Relaxed structures: SnGeSi4O12

Hydrostatic pressure was applied to SnGeSi4O12. The atoms and the lattice relaxed at each pressure.

SnGeSi4O12 (C2), at 2 GPa, relaxed in PBEsol (VASP):
{"group": "C2", "cell": {"a": 8.693, "b": 4.788, "c": 11.099, "beta": 90.27}, "sites": [["Ge", "2b", 0, 0.4532, 0.5], ["O", "4c", 0.0519, 0.6784, 0.8621], ["O", "4c", 0.0641, 0.6682, 0.3843], ["O", "4c", 0.1434, 0.2369, 0.5572], ["O", "4c", 0.1636, 0.2143, 0.0618], ["O", "4c", 0.2152, 0.1007, 0.2946], ["O", "4c", 0.2176, 0.101, 0.7837], ["Si", "4c", 0.2238, 0.7734, 0.8227], ["Si", "4c", 0.2293, 0.7759, 0.3357], ["Sn", "2a", 0, 0.4494, 0]]}

SnGeSi4O12 (C2), at 4 GPa, relaxed in PBEsol (VASP):
{"group": "C2", "cell": {"a": 8.534, "b": 4.7, "c": 11.002, "beta": 90.11}, "sites": [["Ge", "2b", 0, 0.5532, 0.5], ["O", "4c", 0.0447, 0.3212, 0.1392], ["O", "4c", 0.0587, 0.3332, 0.6187], ["O", "4c", 0.1466, 0.7732, 0.4442], ["O", "4c", 0.1678, 0.797, 0.9388], ["O", "4c", 0.2141, 0.887, 0.2123], ["O", "4c", 0.2149, 0.8873, 0.7021], ["Si", "4c", 0.2201, 0.2233, 0.1771], ["Si", "4c", 0.2277, 0.2208, 0.6649], ["Sn", "2a", 0, 0.5607, 0]]}

SnGeSi4O12 (C2), at 8 GPa, relaxed in PBEsol (VASP):
{"group": "C2", "cell": {"a": 8.203, "b": 4.593, "c": 10.874, "beta": 91.38}, "sites": [["Ge", "2b", 0, 0.5615, 0.5], ["O", "4c", 0.0295, 0.3212, 0.1396], ["O", "4c", 0.049, 0.3342, 0.6231], ["O", "4c", 0.1523, 0.7854, 0.4462], ["O", "4c", 0.1773, 0.8118, 0.9395], ["O", "4c", 0.2027, 0.8717, 0.208], ["O", "4c", 0.2127, 0.872, 0.6991], ["Si", "4c", 0.2121, 0.2178, 0.1767], ["Si", "4c", 0.2262, 0.2151, 0.6662], ["Sn", "2a", 0, 0.5802, 0]]}
